Relaxed structures: BaRu2As2

In BaRu2As2, every Ba atom was replaced by Sr or La. Each began in the structure of BaRu2As2, and the atoms and the lattice relaxed within its symmetry.

BaRu2As2 (I4/mmm), relaxed in r2SCAN+rVV10 (VASP):
{"group": "I4/mmm", "cell": {"a": 4.157, "c": 12.279}, "sites": [["As", "4e", 0, 0, 0.3504], ["Ba", "2a", 0, 0, 0], ["Ru", "4d", 0, 0.5, 0.25]]}

SrRu2As2 (I4/mmm), relaxed in LDA (ABINIT):
{"group": "I4/mmm", "cell": {"a": 4.143, "c": 10.754}, "sites": [["As", "4e", 0, 0, 0.3621], ["Ru", "4d", 0, 0.5, 0.25], ["Sr", "2a", 0, 0, 0]]}

SrRu2As2 (I4/mmm), relaxed in r2SCAN+rVV10 (VASP):
{"group": "I4/mmm", "cell": {"a": 4.174, "c": 11.236}, "sites": [["As", "4e", 0, 0, 0.3584], ["Ru", "4d", 0, 0.5, 0.25], ["Sr", "2a", 0, 0, 0]]}

LaRu2As2 (I4/mmm), relaxed in r2SCAN+rVV10 (VASP):
{"group": "I4/mmm", "cell": {"a": 4.181, "c": 10.77}, "sites": [["As", "4e", 0, 0, 0.3641], ["La", "2a", 0, 0, 0], ["Ru", "4d", 0, 0.5, 0.25]]}
